Crystal record: Ta3Nb5N8 (P3m1)

The starting structure is that of NbN (P-6m2), with 3/8 of the Nb replaced by Ta in one ordered arrangement.

Method
The geometry is from r2SCAN (VASP, 520 eV cutoff) under symmetry constraints. Values from the machine-learned potential PET-OMat-S follow a separate relaxation.

Computing times, on virtual CPUs of a shared server
Method | k-points | One run
r2SCAN (VASP) | 12×12×2 | not given
r2SCAN (GPAW) | 12×12×2 | 9 min on 8 CPUs
PET-OMat-S | n/a | under 1 s on 1 CPU
One run is the wall time to compute the 16-atom cell from scratch, at fixed geometry with those k-points, plus any analysis of its bands, orbitals and charges, which differs between methods.

The density of states is a broadened average over interpolated bands, and can be 20% or more from the value at the Fermi level itself.

Structure
The crystal is trigonal (P3m1). Its primitive cell in extended XYZ format, in Å:
16
Lattice="-1.474 2.553 0 -1.474 -2.553 0 0 0 23.0553" pbc="T T T"
N -1.474 0.851 23.054
N -1.474 0.851 2.889
N -1.474 0.851 5.763
N -1.474 0.851 8.637
N -1.474 0.851 11.538
N -1.474 0.851 14.402
N -1.474 0.851 17.293
N -1.474 0.851 20.173
Nb 0 0 1.435
Nb 0 0 10.089
Nb 0 0 15.855
Nb 0 0 18.734
Nb 0 0 21.612
Ta 0 0 4.318
Ta 0 0 7.206
Ta 0 0 12.972

Stability
At 0 K, PET-OMat-S finds no imaginary vibration in a supercell of 64 atoms.

Properties
Property | Method and value
Formation energy (eV/atom) | r2SCAN gives −1.371, PET-OMat-S gives −1.166
Volume per atom (Å³) | r2SCAN gives 10.85, PET-OMat-S gives 11.05
Bulk modulus (GPa) | PET-OMat-S gives 327
Density of states within 0.4 eV of E_F (states/eV per atom) | r2SCAN gives 0.08

It has no band gap in r2SCAN, and the states at the Fermi level are mainly Nb d and Ta d.